Relaxed structures: InGaAlN3

The Al and Ga atoms of InGaAlN3 were arranged in different patterns on the sites that they share. All patterns used one cell of 12 atoms with 4 of these sites, and the atoms and the lattice relaxed.

InGaAlN3 (Cm), Cm order with 71% unlike pairs, relaxed in PBEsol (VASP):
{"group": "Cm", "cell": {"a": 10.838, "b": 3.247, "c": 4.622, "beta": 115.24}, "sites": [["Al", "2a", 0.1695, 0.5, 0.6697], ["Ga", "2a", 0.3298, 0, 0.3311], ["In", "2a", 0.0007, 0, 0.0034], ["N", "2a", 0.0032, 0.5, 0.7072], ["N", "2a", 0.1791, 0, 0.4582], ["N", "2a", 0.3177, 0.5, 0.0803]]}

InGaAlN3 (Cc), relaxed in PBEsol (VASP):
{"group": "Cc", "cell": {"a": 5.65, "b": 9.799, "c": 5.651, "beta": 109.89}, "sites": [["Al", "4a", 0.2502, 0.4203, 0.0013], ["Ga", "4a", 0.2493, 0.0805, 0.0009], ["In", "4a", 0.2506, 0.2515, 0.5001], ["N", "4a", 0.3513, 0.2539, 0.8995], ["N", "4a", 0.3783, 0.4331, 0.361], ["N", "4a", 0.3908, 0.0717, 0.3711]]}

InGaAlN3 (Cm), Cm order with 57% unlike pairs, relaxed in PBEsol (VASP):
{"group": "Cm", "cell": {"a": 5.652, "b": 9.798, "c": 5.652, "beta": 109.89}, "sites": [["Al", "4b", 0.4997, 0.1692, 0.0002], ["Ga", "4b", 0.4994, 0.3294, 0.5016], ["In", "2a", 0.0002, 0, 0.9993], ["In", "2a", 0.0012, 0.5, 0.5011], ["N", "2a", 0.0987, 0.5, 0.9013], ["N", "2a", 0.1038, 0, 0.3978], ["N", "4b", 0.1304, 0.3215, 0.3595], ["N", "4b", 0.139, 0.1829, 0.8727]]}
